Relaxed structures: Ba2ZrO4

In Ba2ZrO4, one Zr atom in 5 was replaced by Co or Pd. All runs used one cell of 35 atoms, in which the atoms and the lattice relaxed.

Ba2ZrO4 (I4/mmm), relaxed in HISS:
{"group": "I4/mmm", "cell": {"a": 4.173, "c": 13.411}, "sites": [["Ba", "4e", 0, 0, 0.3525], ["O", "4c", 0, 0.5, 0], ["O", "4e", 0, 0, 0.1567], ["Zr", "2a", 0, 0, 0]]}

Co substituting for Zr in Ba2ZrO4 (I4/mmm), 1 in 5, spin-polarized, relaxed in r2SCAN:
{"group": "I4/m", "cell": {"a": 9.288, "c": 13.43}, "sites": [["Ba", "4e", 0, 0, 0.3526], ["Ba", "16i", 0.0974, 0.2944, 0.1458], ["Co", "2a", 0, 0, 0], ["O", "4c", 0, 0.5, 0], ["O", "4e", 0, 0, 0.1485], ["O", "8h", 0.0973, 0.8072, 0], ["O", "8h", 0.0977, 0.7993, 0.5], ["O", "16i", 0.1043, 0.2977, 0.3426], ["Zr", "8h", 0.1033, 0.3007, 0.5]]}

Co substituting for Zr in Ba2ZrO4 (I4/mmm), 1 in 5, spin-polarized, relaxed in PBEsol (doubtful):
{"group": "I4/m", "cell": {"a": 9.165, "c": 13.303}, "sites": [["Ba", "4e", 0, 0, 0.3521], ["Ba", "16i", 0.097, 0.2943, 0.1456], ["Co", "2a", 0, 0, 0], ["O", "4c", 0, 0.5, 0], ["O", "4e", 0, 0, 0.1445], ["O", "8h", 0.0949, 0.7987, 0.5], ["O", "8h", 0.0957, 0.8128, 0], ["O", "16i", 0.1071, 0.2967, 0.3419], ["Zr", "8h", 0.1073, 0.3014, 0.5]]}

Co substituting for Zr in Ba2ZrO4 (I4/mmm), 1 in 5, spin-polarized, relaxed in r2SCAN+rVV10:
{"group": "I4/m", "cell": {"a": 9.253, "c": 13.383}, "sites": [["Ba", "4e", 0, 0, 0.3522], ["Ba", "16i", 0.0974, 0.2947, 0.1459], ["Co", "2a", 0, 0, 0], ["O", "4c", 0, 0.5, 0], ["O", "4e", 0, 0, 0.1489], ["O", "8h", 0.0973, 0.8074, 0], ["O", "8h", 0.0976, 0.7993, 0.5], ["O", "16i", 0.104, 0.2978, 0.3422], ["Zr", "8h", 0.1036, 0.3007, 0.5]]}

Pd substituting for Zr in Ba2ZrO4 (I4/mmm), 1 in 5, relaxed in r2SCAN:
{"group": "I4/m", "cell": {"a": 9.288, "c": 13.458}, "sites": [["Ba", "4e", 0, 0, 0.3515], ["Ba", "16i", 0.0977, 0.2951, 0.1465], ["O", "4c", 0, 0.5, 0], ["O", "4e", 0, 0, 0.1543], ["O", "8h", 0.097, 0.7991, 0.5], ["O", "8h", 0.0983, 0.8062, 0], ["O", "16i", 0.1038, 0.2977, 0.343], ["Pd", "2a", 0, 0, 0], ["Zr", "8h", 0.1025, 0.3004, 0.5]]}

Pd substituting for Zr in Ba2ZrO4 (I4/mmm), 1 in 5, relaxed in PBEsol:
{"group": "I4/m", "cell": {"a": 9.226, "c": 13.312}, "sites": [["Ba", "4e", 0, 0, 0.3515], ["Ba", "16i", 0.098, 0.2955, 0.1463], ["O", "4c", 0, 0.5, 0], ["O", "4e", 0, 0, 0.1552], ["O", "8h", 0.0965, 0.799, 0.5], ["O", "8h", 0.0983, 0.8065, 0], ["O", "16i", 0.1042, 0.2974, 0.3419], ["Pd", "2a", 0, 0, 0], ["Zr", "8h", 0.1032, 0.3005, 0.5]]}

Pd substituting for Zr in Ba2ZrO4 (I4/mmm), 1 in 5, relaxed in r2SCAN+rVV10:
{"group": "I4/m", "cell": {"a": 9.253, "c": 13.408}, "sites": [["Ba", "4e", 0, 0, 0.3512], ["Ba", "16i", 0.0977, 0.2955, 0.1466], ["O", "4c", 0, 0.5, 0], ["O", "4e", 0, 0, 0.1544], ["O", "8h", 0.0969, 0.7991, 0.5], ["O", "8h", 0.0983, 0.8063, 0], ["O", "16i", 0.1035, 0.2978, 0.3425], ["Pd", "2a", 0, 0, 0], ["Zr", "8h", 0.1028, 0.3004, 0.5]]}

Pd substituting for Zr in Ba2ZrO4 (I4/mmm), 1 in 5, relaxed in HSE06:
{"group": "I4/m", "cell": {"a": 9.261, "c": 13.41}, "sites": [["Ba", "4e", 0, 0, 0.352], ["Ba", "16i", 0.0977, 0.2946, 0.1464], ["O", "4c", 0, 0.5, 0], ["O", "4e", 0, 0, 0.1533], ["O", "8h", 0.0969, 0.799, 0.5], ["O", "8h", 0.0978, 0.8069, 0], ["O", "16i", 0.1046, 0.2976, 0.3433], ["Pd", "2a", 0, 0, 0], ["Zr", "8h", 0.1026, 0.3005, 0.5]]}

Pd substituting for Zr in Ba2ZrO4 (I4/mmm), 1 in 5, relaxed in HISS:
{"group": "I4/m", "cell": {"a": 9.227, "c": 13.395}, "sites": [["Ba", "4e", 0, 0, 0.3516], ["Ba", "16i", 0.0975, 0.2949, 0.1466], ["O", "4c", 0, 0.5, 0], ["O", "4e", 0, 0, 0.152], ["O", "8h", 0.0971, 0.799, 0.5], ["O", "8h", 0.0975, 0.8075, 0], ["O", "16i", 0.1044, 0.2979, 0.3436], ["Pd", "2a", 0, 0, 0], ["Zr", "8h", 0.1031, 0.3005, 0.5]]}
